Relaxed structures: BaCa3Pd8

One point defect at a time was put into BaCa3Pd8: Pd vacancy (site 1 of 4); Ca-on-Pd antisite (site 1 of 4); N interstitial. The perfect cell has 36 atoms. Its lattice was held, and the atoms relaxed.

BaCa3Pd8 (P3m1), relaxed in r2SCAN:
{"group": "P3m1", "cell": {"a": 5.48, "c": 9.03}, "sites": [["Ba", "1a", 0, 0, 0.9991], ["Ca", "1a", 0, 0, 0.629], ["Ca", "1c", "2/3", "1/3", 0.1411], ["Ca", "1c", "2/3", "1/3", 0.5066], ["Pd", "1b", "1/3", "2/3", 0.0703], ["Pd", "1b", "1/3", "2/3", 0.5672], ["Pd", "3d", 0.1654, 0.3309, 0.3231], ["Pd", "3d", 0.5017, 0.0034, 0.8111]]}

BaCa3Pd8 (P3m1), relaxed in PBEsol:
{"group": "P3m1", "cell": {"a": 5.429, "c": 8.933}, "sites": [["Ba", "1a", 0, 0, 0.0004], ["Ca", "1a", 0, 0, 0.37], ["Ca", "1c", "2/3", "1/3", 0.4944], ["Ca", "1c", "2/3", "1/3", 0.8609], ["Pd", "1b", "1/3", "2/3", 0.4326], ["Pd", "1b", "1/3", "2/3", 0.93], ["Pd", "3d", 0.1654, 0.3309, 0.6775], ["Pd", "3d", 0.5016, 0.0032, 0.1877]]}

BaCa3Pd8 (P3m1), relaxed in r2SCAN+SOC:
{"group": "P3m1", "cell": {"a": 5.48, "c": 9.024}, "sites": [["Ba", "1a", 0, 0, 0.9992], ["Ca", "1a", 0, 0, 0.629], ["Ca", "1c", "2/3", "1/3", 0.1409], ["Ca", "1c", "2/3", "1/3", 0.5067], ["Pd", "1b", "1/3", "2/3", 0.0704], ["Pd", "1b", "1/3", "2/3", 0.5673], ["Pd", "3d", 0.1654, 0.3308, 0.323], ["Pd", "3d", 0.5017, 0.0035, 0.8112]]}

A neutral Pd vacancy (site 1 of 4) in BaCa3Pd8 (P3m1), 36-atom cell, relaxed in r2SCAN:
{"group": "P31m", "cell": {"a": 9.491, "c": 9.03}, "sites": [["Ba", "3c", 0, 0.6684, 0.9994], ["Ca", "3c", 0, 0.3332, 0.4949], ["Ca", "3c", 0, 0.3338, 0.8598], ["Ca", "3c", 0, 0.665, 0.3695], ["Pd", "1a", 0, 0, 0.9313], ["Pd", "2b", "1/3", "2/3", 0.432], ["Pd", "2b", "1/3", "2/3", 0.929], ["Pd", "3c", 0, 0.1661, 0.1946], ["Pd", "3c", 0, 0.8343, 0.6753], ["Pd", "6d", 0.165, 0.4972, 0.1887], ["Pd", "6d", 0.1658, 0.6686, 0.6757]]}

A neutral Pd vacancy (site 1 of 4) in BaCa3Pd8 (P3m1), 36-atom cell, relaxed in PBEsol:
{"group": "P31m", "cell": {"a": 9.404, "c": 8.933}, "sites": [["Ba", "3c", 0, 0.6681, 0.9988], ["Ca", "3c", 0, 0.3334, 0.862], ["Ca", "3c", 0, 0.3334, 0.4959], ["Ca", "3c", 0, 0.6653, 0.3685], ["Pd", "1a", 0, 0, 0.9313], ["Pd", "2b", "1/3", "2/3", 0.4321], ["Pd", "2b", "1/3", "2/3", 0.9295], ["Pd", "3c", 0, 0.1662, 0.1923], ["Pd", "3c", 0, 0.8342, 0.6758], ["Pd", "6d", 0.1651, 0.4973, 0.1878], ["Pd", "6d", 0.1658, 0.6684, 0.6764]]}

A neutral Pd vacancy (site 1 of 4) in BaCa3Pd8 (P3m1), 36-atom cell, relaxed in r2SCAN+SOC:
{"group": "P31m", "cell": {"a": 9.491, "c": 9.024}, "sites": [["Ba", "3c", 0, 0.6683, 0.9993], ["Ca", "3c", 0, 0.3333, 0.4948], ["Ca", "3c", 0, 0.3338, 0.86], ["Ca", "3c", 0, 0.665, 0.3694], ["Pd", "1a", 0, 0, 0.9311], ["Pd", "2b", "1/3", "2/3", 0.4321], ["Pd", "2b", "1/3", "2/3", 0.9291], ["Pd", "3c", 0, 0.1661, 0.1942], ["Pd", "3c", 0, 0.8343, 0.6751], ["Pd", "6d", 0.165, 0.4972, 0.1887], ["Pd", "6d", 0.1658, 0.6686, 0.6759]]}

A neutral Ca-on-Pd antisite (site 1 of 4) in BaCa3Pd8 (P3m1), 36-atom cell, relaxed in r2SCAN:
{"group": "P31m", "cell": {"a": 9.491, "c": 9.03}, "sites": [["Ba", "3c", 0, 0.6664, 0.9978], ["Ca", "1a", 0, 0, 0.4386], ["Ca", "3c", 0, 0.3369, 0.8607], ["Ca", "3c", 0, 0.3479, 0.5001], ["Ca", "3c", 0, 0.653, 0.3643], ["Pd", "1a", 0, 0, 0.9342], ["Pd", "2b", "1/3", "2/3", 0.4309], ["Pd", "2b", "1/3", "2/3", 0.9281], ["Pd", "3c", 0, 0.17, 0.1899], ["Pd", "3c", 0, 0.8303, 0.6839], ["Pd", "6d", 0.1656, 0.4974, 0.1872], ["Pd", "6d", 0.1667, 0.6692, 0.6747]]}

A neutral Ca-on-Pd antisite (site 1 of 4) in BaCa3Pd8 (P3m1), 36-atom cell, relaxed in PBEsol:
{"group": "P31m", "cell": {"a": 9.404, "c": 8.933}, "sites": [["Ba", "3c", 0, 0.6657, 0.9975], ["Ca", "1a", 0, 0, 0.4361], ["Ca", "3c", 0, 0.336, 0.8628], ["Ca", "3c", 0, 0.347, 0.5009], ["Ca", "3c", 0, 0.6532, 0.3639], ["Pd", "1a", 0, 0, 0.9329], ["Pd", "2b", "1/3", "2/3", 0.4314], ["Pd", "2b", "1/3", "2/3", 0.929], ["Pd", "3c", 0, 0.1699, 0.1861], ["Pd", "3c", 0, 0.8303, 0.6838], ["Pd", "6d", 0.1657, 0.4975, 0.187], ["Pd", "6d", 0.1666, 0.6689, 0.6758]]}

A neutral Ca-on-Pd antisite (site 1 of 4) in BaCa3Pd8 (P3m1), 36-atom cell, relaxed in r2SCAN+SOC:
{"group": "P31m", "cell": {"a": 9.491, "c": 9.024}, "sites": [["Ba", "3c", 0, 0.6664, 0.9979], ["Ca", "1a", 0, 0, 0.4387], ["Ca", "3c", 0, 0.3369, 0.8608], ["Ca", "3c", 0, 0.3478, 0.4999], ["Ca", "3c", 0, 0.6531, 0.3643], ["Pd", "1a", 0, 0, 0.9343], ["Pd", "2b", "1/3", "2/3", 0.4308], ["Pd", "2b", "1/3", "2/3", 0.9281], ["Pd", "3c", 0, 0.17, 0.1898], ["Pd", "3c", 0, 0.8303, 0.684], ["Pd", "6d", 0.1656, 0.4974, 0.1871], ["Pd", "6d", 0.1668, 0.6693, 0.6748]]}

A neutral N interstitial in BaCa3Pd8 (P3m1), 36-atom cell, relaxed in r2SCAN:
{"group": "P31m", "cell": {"a": 9.491, "c": 9.03}, "sites": [["Ba", "3c", 0, 0.3205, 0.9956], ["Ca", "1a", 0, 0, 0.4821], ["Ca", "1a", 0, 0, 0.8199], ["Ca", "2b", "1/3", "2/3", 0.4949], ["Ca", "2b", "1/3", "2/3", 0.8641], ["Ca", "3c", 0, 0.3371, 0.3706], ["N", "1a", 0, 0, 0.0663], ["Pd", "3c", 0, 0.4967, 0.6795], ["Pd", "3c", 0, 0.657, 0.929], ["Pd", "3c", 0, 0.6595, 0.4342], ["Pd", "3c", 0, 0.8275, 0.1989], ["Pd", "6d", 0.1679, 0.3361, 0.6737], ["Pd", "6d", 0.1679, 0.6631, 0.1892]]}

A neutral N interstitial in BaCa3Pd8 (P3m1), 36-atom cell, relaxed in PBEsol:
{"group": "P31m", "cell": {"a": 9.404, "c": 8.933}, "sites": [["Ba", "3c", 0, 0.323, 0.9954], ["Ca", "1a", 0, 0, 0.4834], ["Ca", "1a", 0, 0, 0.8209], ["Ca", "2b", "1/3", "2/3", 0.4955], ["Ca", "2b", "1/3", "2/3", 0.8648], ["Ca", "3c", 0, 0.337, 0.3701], ["N", "1a", 0, 0, 0.0681], ["Pd", "3c", 0, 0.4972, 0.6803], ["Pd", "3c", 0, 0.6594, 0.9296], ["Pd", "3c", 0, 0.6595, 0.4341], ["Pd", "3c", 0, 0.8271, 0.1972], ["Pd", "6d", 0.1676, 0.336, 0.6742], ["Pd", "6d", 0.1681, 0.6636, 0.1881]]}

A neutral N interstitial in BaCa3Pd8 (P3m1), 36-atom cell, relaxed in r2SCAN+SOC:
{"group": "P31m", "cell": {"a": 9.491, "c": 9.024}, "sites": [["Ba", "3c", 0, 0.3208, 0.9956], ["Ca", "1a", 0, 0, 0.4826], ["Ca", "1a", 0, 0, 0.8199], ["Ca", "2b", "1/3", "2/3", 0.4949], ["Ca", "2b", "1/3", "2/3", 0.8638], ["Ca", "3c", 0, 0.3372, 0.3709], ["N", "1a", 0, 0, 0.0666], ["Pd", "3c", 0, 0.4968, 0.6796], ["Pd", "3c", 0, 0.6572, 0.929], ["Pd", "3c", 0, 0.6591, 0.4341], ["Pd", "3c", 0, 0.8278, 0.1994], ["Pd", "6d", 0.1678, 0.336, 0.6735], ["Pd", "6d", 0.1681, 0.6635, 0.189]]}
